Tetragonal Cr2AuPb2 from first principles

The starting structure is that of Li2AuSn2 (I41/amd), with Li replaced by Cr, and Sn replaced by Pb.

Method
VASP relaxed the atoms and the lattice in PBE, with PBE PAW potentials (Cr_pv, Au, Pb_d), a 520 eV cutoff, Gaussian smearing of 0.1 eV and 5×5×5 k-points along the computed cell's own vectors. The spins are collinear and spin–orbit coupling is left out, so no moment has an orbital part. An atom's moment is the part within a sphere round it, so the atoms' moments needn't add up to the cell's. In a test, such moments on V to Ni lay typically 0.2 to 0.4 μB from measured ordered moments. In a test, a search of spin orders like the one below ended with antiparallel spins for three in four known antiferromagnets, and with parallel ones for seven in eight ferromagnets.

Computing times, on virtual CPUs of a shared server
Method | k-points | Work | Runs | Total CPU time
PBE (VASP) | 5×5×5 | 1 cell of 10 atoms, relaxed | 12 | 5.3 h
A total includes any relaxation, mostly from another method's geometry, and further runs for band edges, spin states, other properties or references, whose cells and meshes can differ.

A machine-learned potential finds that the relaxed structure, once disturbed, distorts and gains about 42 meV per atom or more. The PBE formation energy is against the pure elements, each relaxed by the same method, and has no fitted corrections. In a test on known compounds, such values lay typically 0.05 eV per atom from measured enthalpies, and over 0.18 in one case of ten.

Structure
The crystal is tetragonal (I41/amd). Its 10-atom cell in fractional coordinates:
a, b, c = 5.008, 5.008, 9.925 Å; α, β, γ = 104.61°, 75.39°, 90°
Cr 0.41 0.09 0.1801
Cr 0.66 0.34 0.6801
Cr 0.34 0.66 0.3199
Cr 0.09 0.41 0.8199
Au 0.5 0.5 0
Au 0.25 0.25 0.5
Pb 0.8231 0.1769 0.3538
Pb 0.5731 0.9269 0.8538
Pb 0.9269 0.5731 0.1462
Pb 0.1769 0.8231 0.6462

Spin moments in μB, in the same order of atoms:
PBE: 3.68 3.68 −3.68 −3.68 0.00 0.00 −0.03 −0.03 0.03 0.03

Results
Property | Method and value
Net spin moment of the 10-atom cell | PBE gives 0.00 μB
Formation energy | PBE gives 0.436 eV/atom
Volume | PBE gives 23.25 Å³ per atom

In PBE the state given has antiparallel spins that cancel, and no gap or one of under 0.1 eV. Its spins started with sizes of 3 μB on Cr. The crystal was first relaxed from a start with parallel spins, and two other patterns of signs were then tried at that geometry. The lower lay 86 meV per atom of Cr below the first state, so it was relaxed in its turn and is the one given. The first had parallel spins, with a net moment of 17.50 μB for this cell. An order that wasn't tried may lie lower. The relaxation kept the symmetry of the atoms and their starting spins. Any distortions of under 0.02 Å were then averaged out.

As the formation energy is positive, the crystal is unstable against its elements in this method.